Relaxed structures: In2AlN3

One point defect at a time was put into In2AlN3: In vacancy (site 1 of 2); In vacancy (site 2 of 2); N vacancy (next to 3 Al and 1 In). The perfect cell has 24 atoms. Its lattice was held, and the atoms relaxed.

A neutral In vacancy (site 1 of 2) in In2AlN3 (P3m1), 24-atom cell, spin-polarized, relaxed in r2SCAN (VASP):
{"group": "P3m1", "cell": {"a": 6.762, "c": 8.387}, "sites": [["Al", "1c", "2/3", "1/3", 0.0045], ["Al", "3d", 0.1666, 0.3333, 0.0002], ["In", "1b", "1/3", "2/3", 0.6749], ["In", "3d", 0.3425, 0.1713, 0.6791], ["In", "3d", 0.5021, 0.0042, 0.3245], ["N", "1a", 0, 0, 0.6148], ["N", "1b", "1/3", "2/3", 0.9325], ["N", "1c", "2/3", "1/3", 0.2245], ["N", "3d", 0.1761, 0.3522, 0.2204], ["N", "3d", 0.3345, 0.1673, 0.9396], ["N", "3d", 0.5001, 0.0002, 0.5779]]}

A neutral In vacancy (site 1 of 2) in In2AlN3 (P3m1), 24-atom cell, spin-polarized, relaxed in PBEsol (VASP):
{"group": "P3m1", "cell": {"a": 6.753, "c": 8.367}, "sites": [["Al", "1c", "2/3", "1/3", 0.0036], ["Al", "3d", 0.1659, 0.3318, 0.0001], ["In", "1b", "1/3", "2/3", 0.6752], ["In", "3d", 0.3369, 0.1685, 0.6781], ["In", "3d", 0.5017, 0.0035, 0.3255], ["N", "1a", 0, 0, 0.6047], ["N", "1b", "1/3", "2/3", 0.934], ["N", "1c", "2/3", "1/3", 0.2257], ["N", "3d", 0.1761, 0.3522, 0.2213], ["N", "3d", 0.3346, 0.1673, 0.9399], ["N", "3d", 0.5004, 0.0009, 0.5793]]}

A neutral In vacancy (site 2 of 2) in In2AlN3 (P3m1), 24-atom cell, spin-polarized, relaxed in r2SCAN (VASP):
{"group": "P3m1", "cell": {"a": 6.762, "c": 8.387}, "sites": [["Al", "1b", "1/3", "2/3", 0.0013], ["Al", "3d", 0.3391, 0.1695, 0.0034], ["In", "1c", "2/3", "1/3", 0.3249], ["In", "3d", 0.1672, 0.3344, 0.3226], ["In", "3d", 0.5021, 0.0041, 0.6802], ["N", "1a", 0, 0, 0.9614], ["N", "1b", "1/3", "2/3", 0.2207], ["N", "1c", "2/3", "1/3", 0.5785], ["N", "3d", 0.1757, 0.3513, 0.5747], ["N", "3d", 0.3335, 0.1667, 0.2246], ["N", "3d", 0.501, 0.0019, 0.9394]]}

A neutral N vacancy (next to 3 Al and 1 In) in In2AlN3 (P3m1), 24-atom cell, spin-polarized, relaxed in r2SCAN (VASP):
{"group": "P3m1", "cell": {"a": 6.762, "c": 8.387}, "sites": [["Al", "1b", "1/3", "2/3", 0.0062], ["Al", "3d", 0.364, 0.182, 0.0004], ["In", "1a", 0, 0, 0.7175], ["In", "1c", "2/3", "1/3", 0.3228], ["In", "3d", 0.002, 0.501, 0.6723], ["In", "3d", 0.1654, 0.3308, 0.3264], ["N", "1b", "1/3", "2/3", 0.2274], ["N", "1c", "2/3", "1/3", 0.5763], ["N", "3d", 0.0002, 0.5001, 0.937], ["N", "3d", 0.1608, 0.3217, 0.5823], ["N", "3d", 0.3304, 0.1652, 0.2185]]}

A neutral N vacancy (next to 3 Al and 1 In) in In2AlN3 (P3m1), 24-atom cell, spin-polarized, relaxed in PBEsol (VASP):
{"group": "P3m1", "cell": {"a": 6.753, "c": 8.367}, "sites": [["Al", "1b", "1/3", "2/3", 0.0052], ["Al", "3d", 0.3638, 0.1819, 0.0004], ["In", "1a", 0, 0, 0.7152], ["In", "1c", "2/3", "1/3", 0.3225], ["In", "3d", 0.0021, 0.501, 0.672], ["In", "3d", 0.1655, 0.331, 0.3269], ["N", "1b", "1/3", "2/3", 0.2281], ["N", "1c", "2/3", "1/3", 0.5762], ["N", "3d", 0.0008, 0.5004, 0.9363], ["N", "3d", 0.1608, 0.3216, 0.5828], ["N", "3d", 0.33, 0.165, 0.2194]]}
